Relaxed structures: SnSi2Ge3

One point defect at a time was put into SnSi2Ge3: Si vacancy; Ge-on-Si antisite; Sn vacancy. The perfect cell has 30 atoms. Its lattice was held, and the atoms relaxed.

A neutral Ge-on-Si antisite in SnSi2Ge3 (I-4m2), 30-atom cell, relaxed in PBEsol (GPAW):
30
Lattice="-8.1056 4.0528 0 -4.0528 -8.1056 0 -2.0264 6.0792 8.611" pbc="T T T"
Sn -4.063 -4.057 0.006
Sn -12.149 -4.049 0.006
Sn -8.104 -0.01 0.005
Sn -4.055 0.01 0.005
Ge -6.086 -4.058 1.62
Ge -10.125 -4.047 1.62
Ge -10.136 0.006 1.61
Ge -6.079 0 1.616
Ge -2.022 -0.006 1.61
Si -10.134 -2.018 2.947
Si -6.073 -2.026 2.947
Si -6.086 2.026 2.947
Si -2.025 2.018 2.947
Si -10.132 2.026 2.952
Ge -8.103 -1.99 4.284
Ge -4.052 -2.036 4.306
Ge -8.106 2.036 4.306
Ge -4.055 1.99 4.284
Ge -8.106 6.079 4.304
Si -12.145 -0.005 5.66
Si -8.099 0.013 5.659
Si -4.059 -0.013 5.659
Si -8.119 4.058 5.66
Ge -4.053 4.053 5.66
Ge -10.121 0.001 6.993
Ge -6.079 0 6.997
Ge -10.143 4.052 6.993
Ge -6.119 4.055 7.021
Ge -10.092 8.103 7.021
Sn -10.132 2.026 8.608

A neutral Sn vacancy in SnSi2Ge3 (I-4m2), 30-atom cell, relaxed in PBEsol (GPAW):
{"group": "I-4", "cell": {"a": 9.062, "c": 17.222}, "sites": [["Ge", "2c", 0, 0.5, 0.25], ["Ge", "4f", 0, 0.5, 0.5911], ["Ge", "8g", 0.0724, 0.8582, 0.0904], ["Ge", "8g", 0.0887, 0.79, 0.4068], ["Ge", "8g", 0.1063, 0.7949, 0.7465], ["Si", "4e", 0, 0, 0.3299], ["Si", "8g", 0.0921, 0.2948, 0.831], ["Si", "8g", 0.0956, 0.295, 0.1708], ["Sn", "8g", 0.1329, 0.3079, 0.4971]]}
